Magnetic moments of Ni3ZnMn4O12 (R-3)

The starting structure is that of Mn7CdO12 (R-3), with the Mn on one of its sites replaced by Ni, and Cd replaced by Zn.

VASP relaxed the atoms and the lattice in PBE+U, with PBE PAW potentials (O, Mn_pv, Ni_pv, Zn), a 520 eV cutoff, Gaussian smearing of 0.05 eV, U = 3.9 eV on Mn d, U = 6.2 eV on Ni d and 5×5×5 k-points along the computed cell's own vectors. r2SCAN was run once at that geometry, with no U, from the same starting spins. The spins are collinear and spin–orbit coupling is left out, so no moment has an orbital part. An atom's moment is the part within a sphere round it, so the atoms' moments needn't add up to the cell's. In a test, such moments on V to Ni lay typically 0.2 to 0.4 μB from measured ordered moments. In a test, a search of spin orders like the one below ended with antiparallel spins for three in four known antiferromagnets, and with parallel ones for seven in eight ferromagnets.

Computing times, on virtual CPUs of a shared Intel Xeon server
Method | k-points | Work | Runs | Total CPU time
PBE+U (VASP) | 5×5×5 | 1 cell of 20 atoms, relaxed | 21 | 19 h
r2SCAN (VASP) | 5×5×5 | 1 cell of 20 atoms, fixed geometry | 1 | 75 min
A total includes any relaxation, mostly from another method's geometry, and further runs for band edges, spin states, other properties or references, whose cells and meshes can differ.

A machine-learned potential finds that the relaxed structure, once disturbed, distorts and gains about 11 meV per atom or more. The PBE+U formation energy is against the pure elements, each relaxed by the same method but with no U on Mn or Ni. It includes the fitted corrections of Wang et al. (2021) that the Materials Project uses: −0.687 eV for each O, −1.668 eV for each Mn and −2.541 eV for each Ni. In a test on known compounds, such values lay typically 0.05 eV per atom from measured enthalpies, and over 0.18 in one case of ten. It doesn't show whether the crystal is stable against other compounds.

The crystal is trigonal, R-3 (No. 148, hexagonal axes), with a = 10.301 Å, c = 6.314 Å. These and the sites are of the conventional cell, and the computed one has 20 atoms.

Element | Site | Position | Spin moment in PBE+U (μB) | Spin moment in r2SCAN (μB)
O | 18f | 0.0412, 0.2820, 0.0757 | −0.10 | −0.06
O | 18f | 0.1512, 0.1326, 0.3007 | −0.10 | −0.05
Mn | 9d | 0, 1/2, 1/2 | 3.08 | 2.80
Mn | 3b | 0, 0, 1/2 | 3.18 | 2.90
Ni | 9e | 0, 1/2, 0 | −1.75 | −1.60
Zn | 3a | 0, 0, 0 | 0.03 | 0.03

Net spin moment of the 20-atom cell: PBE+U gives 6.00 μB, r2SCAN gives 6.00 μB
Formation energy: PBE+U gives −1.498 eV/atom
Volume: PBE+U gives 9.67 Å³ per atom

In PBE+U the state given has antiparallel spins that don't cancel, and a gap at the computed k-points. Its spins started with sizes of 5 μB on Mn and 3 μB on Ni. The crystal was first relaxed from a start with parallel spins, and two other patterns of signs were then tried at that geometry. The lower lay 11 meV per atom of Mn or Ni below the first state, so it was relaxed in its turn and is the one given. The first had parallel spins, with a net moment of 18.00 μB for this cell. An order that wasn't tried may lie lower. The same was done from low starting moments on Ni, which ended 57 meV per atom higher, with no moment on Ni. The relaxation kept the symmetry of the atoms and their starting spins. Any distortions of under 0.02 Å were then averaged out.